Pd3Ag3Sn2 (R-3m)

This crystal was modelled from Ni3Cu3Sn2 (R-3m; itself made from Ni3Sn by substitution) by replacing Ni by Pd, then replacing Cu by Ag.

The geometry is from PBE (VASP, 500 eV cutoff) under symmetry constraints. Values from the machine-learned potential PET-OMat-S follow a separate relaxation.

Computing times, on virtual CPUs of a shared server
Method | k-points | One run
PBE (VASP) | 11×11×11 | 3 min on 4 CPUs
PET-OMat-S | n/a | under 1 s on 1 CPU
One run is the wall time to compute the 8-atom cell from scratch, at fixed geometry with those k-points, plus any analysis of its bands, orbitals and charges, which differs between methods.

A machine-learned potential finds that this structure, once disturbed, distorts and gains at least 21 meV per atom. The density of states is a broadened average over interpolated bands, and can be 20% or more from the value at the Fermi level itself.

Method | Formation energy (eV/atom) | Volume per atom (Å³) | Density of states at E_F (states/eV per atom)
PBE | −0.242 | 18.02 | 0.36
PET-OMat-S | −0.261 | 18.00 | n/a

It has no band gap in PBE.

At 0 K, PET-OMat-S finds almost no stiffness against one strain.

data_Pd3Ag3Sn2
_symmetry_space_group_name_H-M 'R-3m'
_symmetry_Int_Tables_number 166
_cell_length_a 4.622
_cell_length_b 4.622
_cell_length_c 23.377
_cell_angle_alpha 90
_cell_angle_beta 90
_cell_angle_gamma 120
loop_
_atom_site_label
_atom_site_fract_x
_atom_site_fract_y
_atom_site_fract_z
Pd1 0 0 0
Pd2 0 0 0.3825
Ag1 0 0 0.5
Ag2 0 0 0.1258
Sn1 0 0 0.2648